Relaxed structures: Si3Ge7

A uniaxial stress strained Si3Ge7 along [100]. Positive strain is tensile. Indices refer to the conventional cell of the ordered crystal (I-4m2). On the cubic axes of the simpler crystal in which Ge and Si aren't told apart, [100] is of the type <110>. The atoms and the rest of the lattice relaxed, so that the only stress is the imposed one.

Si3Ge7 (I-4m2), relaxed in HSE06 (VASP):
{"group": "I-4m2", "cell": {"a": 3.96, "c": 27.942}, "sites": [["Ge", "2a", 0, 0, 0], ["Ge", "4e", 0, 0, 0.3977], ["Ge", "4f", 0, 0.5, 0.0512], ["Ge", "4f", 0, 0.5, 0.6536], ["Si", "2c", 0, 0.5, 0.25], ["Si", "4e", 0, 0, 0.2028]]}

Si3Ge7 (I-4m2), +0.8% uniaxial strain along [100], relaxed in HSE06 (VASP):
{"group": "Imm2", "cell": {"a": 3.959, "b": 3.992, "c": 27.862}, "sites": [["Ge", "2a", 0, 0, 0.3976], ["Ge", "2a", 0, 0, 0.6022], ["Ge", "2a", 0, 0, 0.9999], ["Ge", "2b", 0, 0.5, 0.1537], ["Ge", "2b", 0, 0.5, 0.3465], ["Ge", "2b", 0, 0.5, 0.5513], ["Ge", "2b", 0, 0.5, 0.9489], ["Si", "2a", 0, 0, 0.2027], ["Si", "2a", 0, 0, 0.7971], ["Si", "2b", 0, 0.5, 0.7501]]}

Si3Ge7 (I-4m2), +0.8% uniaxial strain along [100], relaxed in PBEsol (VASP):
{"group": "Imm2", "cell": {"a": 3.96, "b": 3.993, "c": 27.801}, "sites": [["Ge", "2a", 0, 0, 0.3976], ["Ge", "2a", 0, 0, 0.6022], ["Ge", "2a", 0, 0, 0.9999], ["Ge", "2b", 0, 0.5, 0.1537], ["Ge", "2b", 0, 0.5, 0.3465], ["Ge", "2b", 0, 0.5, 0.5513], ["Ge", "2b", 0, 0.5, 0.9489], ["Si", "2a", 0, 0, 0.2026], ["Si", "2a", 0, 0, 0.7971], ["Si", "2b", 0, 0.5, 0.7501]]}

Si3Ge7 (I-4m2), +0.8% uniaxial strain along [100], relaxed in r2SCAN (VASP):
{"group": "Imm2", "cell": {"a": 3.958, "b": 3.994, "c": 27.83}, "sites": [["Ge", "2a", 0, 0, 0.1537], ["Ge", "2a", 0, 0, 0.3466], ["Ge", "2a", 0, 0, 0.5513], ["Ge", "2a", 0, 0, 0.949], ["Ge", "2b", 0, 0.5, 0.3976], ["Ge", "2b", 0, 0.5, 0.6021], ["Ge", "2b", 0, 0.5, 0.9999], ["Si", "2a", 0, 0, 0.7501], ["Si", "2b", 0, 0.5, 0.2026], ["Si", "2b", 0, 0.5, 0.7972]]}

Si3Ge7 (I-4m2), +1.6% uniaxial strain along [100], relaxed in HSE06 (VASP):
{"group": "Imm2", "cell": {"a": 3.958, "b": 4.024, "c": 27.784}, "sites": [["Ge", "2a", 0, 0, 0.3974], ["Ge", "2a", 0, 0, 0.6021], ["Ge", "2a", 0, 0, 0.9998], ["Ge", "2b", 0, 0.5, 0.1539], ["Ge", "2b", 0, 0.5, 0.3465], ["Ge", "2b", 0, 0.5, 0.5514], ["Ge", "2b", 0, 0.5, 0.949], ["Si", "2a", 0, 0, 0.2026], ["Si", "2a", 0, 0, 0.797], ["Si", "2b", 0, 0.5, 0.7502]]}

Si3Ge7 (I-4m2), +1.6% uniaxial strain along [100], relaxed in PBEsol (VASP):
{"group": "Imm2", "cell": {"a": 3.96, "b": 4.025, "c": 27.714}, "sites": [["Ge", "2a", 0, 0, 0.1539], ["Ge", "2a", 0, 0, 0.3466], ["Ge", "2a", 0, 0, 0.5514], ["Ge", "2a", 0, 0, 0.949], ["Ge", "2b", 0, 0.5, 0.3974], ["Ge", "2b", 0, 0.5, 0.6021], ["Ge", "2b", 0, 0.5, 0.9998], ["Si", "2a", 0, 0, 0.7502], ["Si", "2b", 0, 0.5, 0.2026], ["Si", "2b", 0, 0.5, 0.797]]}

Si3Ge7 (I-4m2), +1.6% uniaxial strain along [100], relaxed in r2SCAN (VASP):
{"group": "Imm2", "cell": {"a": 3.96, "b": 4.025, "c": 27.782}, "sites": [["Ge", "2a", 0, 0, 0.1538], ["Ge", "2a", 0, 0, 0.3466], ["Ge", "2a", 0, 0, 0.5514], ["Ge", "2a", 0, 0, 0.9491], ["Ge", "2b", 0, 0.5, 0.3975], ["Ge", "2b", 0, 0.5, 0.602], ["Ge", "2b", 0, 0.5, 0.9998], ["Si", "2a", 0, 0, 0.7502], ["Si", "2b", 0, 0.5, 0.2025], ["Si", "2b", 0, 0.5, 0.7971]]}

Si3Ge7 (I-4m2), +2.4% uniaxial strain along [100], relaxed in HSE06 (VASP):
{"group": "Imm2", "cell": {"a": 3.959, "b": 4.056, "c": 27.726}, "sites": [["Ge", "2a", 0, 0, 0.154], ["Ge", "2a", 0, 0, 0.3466], ["Ge", "2a", 0, 0, 0.5515], ["Ge", "2a", 0, 0, 0.9491], ["Ge", "2b", 0, 0.5, 0.3973], ["Ge", "2b", 0, 0.5, 0.6021], ["Ge", "2b", 0, 0.5, 0.9997], ["Si", "2a", 0, 0, 0.7503], ["Si", "2b", 0, 0.5, 0.2025], ["Si", "2b", 0, 0.5, 0.7969]]}

Si3Ge7 (I-4m2), +2.4% uniaxial strain along [100], relaxed in PBEsol (VASP):
{"group": "Imm2", "cell": {"a": 3.959, "b": 4.056, "c": 27.621}, "sites": [["Ge", "2a", 0, 0, 0.3973], ["Ge", "2a", 0, 0, 0.602], ["Ge", "2a", 0, 0, 0.9997], ["Ge", "2b", 0, 0.5, 0.154], ["Ge", "2b", 0, 0.5, 0.3466], ["Ge", "2b", 0, 0.5, 0.5515], ["Ge", "2b", 0, 0.5, 0.9491], ["Si", "2a", 0, 0, 0.2025], ["Si", "2a", 0, 0, 0.7969], ["Si", "2b", 0, 0.5, 0.7503]]}

Si3Ge7 (I-4m2), +2.4% uniaxial strain along [100], relaxed in r2SCAN (VASP):
{"group": "Imm2", "cell": {"a": 3.96, "b": 4.057, "c": 27.703}, "sites": [["Ge", "2a", 0, 0, 0.1539], ["Ge", "2a", 0, 0, 0.3467], ["Ge", "2a", 0, 0, 0.5515], ["Ge", "2a", 0, 0, 0.9492], ["Ge", "2b", 0, 0.5, 0.3974], ["Ge", "2b", 0, 0.5, 0.6019], ["Ge", "2b", 0, 0.5, 0.9997], ["Si", "2a", 0, 0, 0.7503], ["Si", "2b", 0, 0.5, 0.2024], ["Si", "2b", 0, 0.5, 0.797]]}

Si3Ge7 (I-4m2), +2.4% uniaxial strain along [100], other dimensions held, relaxed in HSE06 (VASP):
{"group": "Imm2", "cell": {"a": 3.961, "b": 4.056, "c": 27.956}, "sites": [["Ge", "2a", 0, 0, 0.3974], ["Ge", "2a", 0, 0, 0.6021], ["Ge", "2a", 0, 0, 0.9997], ["Ge", "2b", 0, 0.5, 0.1539], ["Ge", "2b", 0, 0.5, 0.3466], ["Ge", "2b", 0, 0.5, 0.5515], ["Ge", "2b", 0, 0.5, 0.9491], ["Si", "2a", 0, 0, 0.2025], ["Si", "2a", 0, 0, 0.7969], ["Si", "2b", 0, 0.5, 0.7503]]}

Si3Ge7 (I-4m2), +2.4% uniaxial strain along [100], other dimensions held, relaxed in PBEsol (VASP):
{"group": "Imm2", "cell": {"a": 3.961, "b": 4.056, "c": 27.885}, "sites": [["Ge", "2a", 0, 0, 0.3973], ["Ge", "2a", 0, 0, 0.602], ["Ge", "2a", 0, 0, 0.9997], ["Ge", "2b", 0, 0.5, 0.154], ["Ge", "2b", 0, 0.5, 0.3466], ["Ge", "2b", 0, 0.5, 0.5515], ["Ge", "2b", 0, 0.5, 0.9491], ["Si", "2a", 0, 0, 0.2025], ["Si", "2a", 0, 0, 0.7969], ["Si", "2b", 0, 0.5, 0.7503]]}

Si3Ge7 (I-4m2), +2.4% uniaxial strain along [100], other dimensions held, relaxed in r2SCAN (VASP):
{"group": "Imm2", "cell": {"a": 3.962, "b": 4.057, "c": 27.94}, "sites": [["Ge", "2a", 0, 0, 0.3974], ["Ge", "2a", 0, 0, 0.602], ["Ge", "2a", 0, 0, 0.9997], ["Ge", "2b", 0, 0.5, 0.1539], ["Ge", "2b", 0, 0.5, 0.3467], ["Ge", "2b", 0, 0.5, 0.5515], ["Ge", "2b", 0, 0.5, 0.9491], ["Si", "2a", 0, 0, 0.2025], ["Si", "2a", 0, 0, 0.797], ["Si", "2b", 0, 0.5, 0.7503]]}
